Relaxed structures: AgZn

A uniaxial stress strained AgZn along [111]. Positive strain is tensile. The atoms and the rest of the lattice relaxed, so that the only stress is the imposed one.

AgZn (Pm-3m), -0.5% uniaxial strain along [111], relaxed in PBE (VASP):
{"group": "R-3m", "cell": {"a": 4.51, "c": 5.487}, "sites": [["Ag", "3a", 0, 0, 0], ["Zn", "3b", 0, 0, 0.5]]}

AgZn (Pm-3m), +0.5% uniaxial strain along [111], relaxed in PBE (VASP):
{"group": "R-3m", "cell": {"a": 4.496, "c": 5.542}, "sites": [["Ag", "3a", 0, 0, 0], ["Zn", "3b", 0, 0, 0.5]]}

AgZn (Pm-3m), +1% uniaxial strain along [111], relaxed in PBE (VASP):
{"group": "R-3m", "cell": {"a": 4.49, "c": 5.57}, "sites": [["Ag", "3a", 0, 0, 0], ["Zn", "3b", 0, 0, 0.5]]}

AgZn (Pm-3m), +1% uniaxial strain along [111], other dimensions held, relaxed in PBE (VASP):
{"group": "R-3m", "cell": {"a": 4.503, "c": 5.57}, "sites": [["Ag", "3a", 0, 0, 0], ["Zn", "3b", 0, 0, 0.5]]}
